Computed properties of Au4InGa2 (R-3m)

The starting structure is a calculated one from the Alexandria database (agm003452188).

r2SCAN: meta-GGA DFT (our DFT code), gave the structure
PBEsol: plane-wave DFT (our DFT code), relaxed for itself
MACE-MPA-0: machine-learned potential, relaxed for itself

Computing times, on virtual CPUs of a shared AMD EPYC server
Method | k-points | One run
r2SCAN (our DFT code) | 10×10×10 | 2 min on 1 CPU
r2SCAN (VASP) | 10×10×10 | not given
PBEsol (our DFT code) | 10×10×10 | 78 s on 1 CPU
r2SCAN+SOC (our DFT code) | 10×10×10 | 78 s on 4 CPUs
HSE06 (our DFT code) | 10×10×10 | 49 s on 16 CPUs
HISS (our DFT code) | 10×10×10 | 58 s on 16 CPUs
MACE-MPA-0 | n/a | under 1 s on 1 CPU
One run is the wall time to compute the 7-atom cell from scratch, at fixed geometry with those k-points, plus any analysis of its bands, orbitals and charges, which differs between methods.

The density of states is a broadened average over interpolated bands, and can be 20% or more from the value at the Fermi level itself.

Property | Method and value
Formation energy (eV/atom) | r2SCAN gives −0.142, PBEsol gives −0.117, MACE-MPA-0 gives −0.145
Volume per atom (Å³) | r2SCAN gives 20.41, PBEsol gives 19.99, MACE-MPA-0 gives 21.34
Density of states at E_F (states/eV per atom) | r2SCAN gives 0.37, PBEsol gives 0.37
Highest phonon at Γ (cm⁻¹) | PBEsol gives 185, MACE-MPA-0 gives 161

It has no band gap in r2SCAN. It has none in HSE06 or HISS either.

At 0 K, PBEsol finds it unstable against strain.

The crystal is trigonal (R-3m). Its primitive cell in POSCAR format:
Au4InGa2
1.0
4.2338 0 0
-2.1169 -3.6666 0
0 2.4444 -9.2021
Ga In Au
2 1 4
Direct
0.7991 0.5982 0.3973
0.2009 0.4018 0.6027
0 0 0
0.8945 0.7891 0.6836
0.1055 0.2109 0.3164
0.6138 0.2275 0.8413
0.3862 0.7725 0.1587